Relaxed structures: PtNi2Te3Se3

In PtNi2Te3Se3, a fraction x of the Se atoms was replaced by S. Every composition used one cell of 9 atoms with 3 of these sites, and the atoms and the lattice relaxed.

PtNi2Te3Se2S (P1), relaxed in r2SCAN+rVV10 (VASP):
9
Lattice="3.2266 1.8611 5.0583 -3.2569 1.8656 5.0767 -0.0112 -3.7564 5.0788" pbc="T T T"
Pt 0.001 -0.047 5.128
Ni 0.02 -3.718 5.152
S 1.109 -1.966 6.222
Se 1.131 1.942 6.331
Se -2.266 0.013 6.363
Te -1.127 -1.845 8.841
Te 2.05 -0.1 8.824
Te -1.018 1.861 8.829
Ni -0.077 -0.016 10.245

PtNi2Te3Se2S (P1), relaxed in rev-vdW-DF2 (VASP):
9
Lattice="3.2523 1.8782 4.9756 -3.279 1.8832 4.9911 -0.0091 -3.7773 4.9893" pbc="T T T"
Pt 0.003 -0.046 5.046
Ni 0.025 -3.736 5.064
S 1.119 -1.976 6.143
Se 1.142 1.958 6.249
Se -2.281 0.018 6.278
Te 2.067 -0.092 8.645
Te -1.128 -1.848 8.661
Te -1.022 1.886 8.651
Ni -0.077 -0.005 10.077

PtNi2Te3SeS2 (P1), relaxed in rev-vdW-DF2 (VASP):
9
Lattice="3.2317 1.8555 4.9259 -3.2396 1.8582 4.9301 -0.0016 -3.7565 4.944" pbc="T T T"
Ni -0.018 -3.708 5.04
Pt 0.037 -0.021 5.008
S 1.112 -1.97 6.13
S 1.134 1.939 6.099
Se -2.259 0.013 6.227
Te 2.083 -0.082 8.549
Te -0.968 1.829 8.542
Te -1.124 -1.857 8.555
Ni -0.037 -0.07 9.994

PtNi2Te3S3 (R3), relaxed in rev-vdW-DF2 (VASP):
{"group": "R3", "cell": {"a": 6.425, "c": 14.575}, "sites": [["Ni", "3a", 0, 0, 0.0077], ["Ni", "3a", 0, 0, 0.6767], ["Pt", "3a", 0, 0, 0.3394], ["S", "9b", 0.0169, 0.6806, 0.749], ["Te", "9b", 0.002, 0.3475, 0.243]]}
